Relaxed structures: AgGaS2

In AgGaS2, one Ag atom in 8 was replaced by Ca, Mn or Pt. All runs used one cell of 32 atoms, in which the atoms and the lattice relaxed.

Ca substituting for Ag in AgGaS2 (I-42d), 1 in 8, relaxed in r2SCAN (VASP):
{"group": "I-4", "cell": {"a": 8.223, "c": 21.008}, "sites": [["Ag", "2a", 0, 0, 0], ["Ag", "2c", 0, 0.5, 0.25], ["Ag", "2d", 0, 0.5, 0.75], ["Ag", "8g", 0.248, 0.7514, 0.8754], ["Ca", "2b", 0, 0, 0.5], ["Ga", "4e", 0, 0, 0.2517], ["Ga", "4f", 0, 0.5, 0.5022], ["Ga", "8g", 0.2427, 0.2465, 0.8715], ["S", "8g", 0.0161, 0.7707, 0.1895], ["S", "8g", 0.018, 0.7687, 0.6869], ["S", "8g", 0.0194, 0.2672, 0.9371], ["S", "8g", 0.0233, 0.2807, 0.4334]]}

Ca substituting for Ag in AgGaS2 (I-42d), 1 in 8, relaxed in PBEsol (VASP):
{"group": "I-4", "cell": {"a": 8.081, "c": 21.173}, "sites": [["Ag", "2a", 0, 0, 0], ["Ag", "2c", 0, 0.5, 0.25], ["Ag", "2d", 0, 0.5, 0.75], ["Ag", "8g", 0.2488, 0.2506, 0.624], ["Ca", "2b", 0, 0, 0.5], ["Ga", "4e", 0, 0, 0.2513], ["Ga", "4f", 0, 0.5, 0.5022], ["Ga", "8g", 0.2417, 0.2459, 0.8711], ["S", "8g", 0.0109, 0.7672, 0.1892], ["S", "8g", 0.015, 0.7651, 0.6873], ["S", "8g", 0.0158, 0.2634, 0.9371], ["S", "8g", 0.021, 0.2796, 0.4329]]}

Mn substituting for Ag in AgGaS2 (I-42d), 1 in 8, spin-polarized, relaxed in r2SCAN (VASP):
{"group": "I-4", "cell": {"a": 8.084, "c": 21.085}, "sites": [["Ag", "2a", 0, 0, 0], ["Ag", "2c", 0, 0.5, 0.25], ["Ag", "2d", 0, 0.5, 0.75], ["Ag", "8g", 0.2476, 0.7508, 0.3757], ["Ga", "4e", 0, 0, 0.2478], ["Ga", "4f", 0, 0.5, 0.5008], ["Ga", "8g", 0.2457, 0.7498, 0.6256], ["Mn", "2b", 0, 0, 0.5], ["S", "8g", 0.017, 0.77, 0.6888], ["S", "8g", 0.0192, 0.2685, 0.9369], ["S", "8g", 0.0192, 0.7664, 0.186], ["S", "8g", 0.0204, 0.2575, 0.4401]]}

Mn substituting for Ag in AgGaS2 (I-42d), 1 in 8, spin-polarized, relaxed in PBEsol (VASP):
{"group": "I-4", "cell": {"a": 7.944, "c": 21.129}, "sites": [["Ag", "2a", 0, 0, 0], ["Ag", "2c", 0, 0.5, 0.25], ["Ag", "2d", 0, 0.5, 0.75], ["Ag", "8g", 0.2464, 0.7514, 0.3768], ["Ga", "4e", 0, 0, 0.2478], ["Ga", "4f", 0, 0.5, 0.5003], ["Ga", "8g", 0.2457, 0.7508, 0.6254], ["Mn", "2b", 0, 0, 0.5], ["S", "8g", 0.0134, 0.767, 0.6887], ["S", "8g", 0.0152, 0.7631, 0.1857], ["S", "8g", 0.0164, 0.2655, 0.937], ["S", "8g", 0.0174, 0.2523, 0.4408]]}

Pt substituting for Ag in AgGaS2 (I-42d), 1 in 8, spin-polarized, relaxed in r2SCAN (VASP):
{"group": "I-4", "cell": {"a": 8.134, "c": 20.555}, "sites": [["Ag", "2a", 0, 0, 0], ["Ag", "2c", 0, 0.5, 0.25], ["Ag", "2d", 0, 0.5, 0.75], ["Ag", "8g", 0.2402, 0.7519, 0.3758], ["Ga", "4e", 0, 0, 0.2478], ["Ga", "4f", 0, 0.5, 0.5024], ["Ga", "8g", 0.2467, 0.2477, 0.3767], ["Pt", "2b", 0, 0, 0.5], ["S", "8g", 0.0175, 0.2683, 0.9359], ["S", "8g", 0.0193, 0.7665, 0.1855], ["S", "8g", 0.0198, 0.7711, 0.6882], ["S", "8g", 0.0202, 0.2601, 0.4442]]}

Pt substituting for Ag in AgGaS2 (I-42d), 1 in 8, spin-polarized, relaxed in PBEsol (VASP):
{"group": "I-4", "cell": {"a": 8.003, "c": 20.708}, "sites": [["Ag", "2a", 0, 0, 0], ["Ag", "2c", 0, 0.5, 0.25], ["Ag", "2d", 0, 0.5, 0.75], ["Ag", "8g", 0.2411, 0.7515, 0.3758], ["Ga", "4e", 0, 0, 0.248], ["Ga", "4f", 0, 0.5, 0.502], ["Ga", "8g", 0.2465, 0.2479, 0.3767], ["Pt", "2b", 0, 0, 0.5], ["S", "8g", 0.0143, 0.265, 0.9361], ["S", "8g", 0.016, 0.2572, 0.4438], ["S", "8g", 0.016, 0.7633, 0.1856], ["S", "8g", 0.0163, 0.7677, 0.688]]}
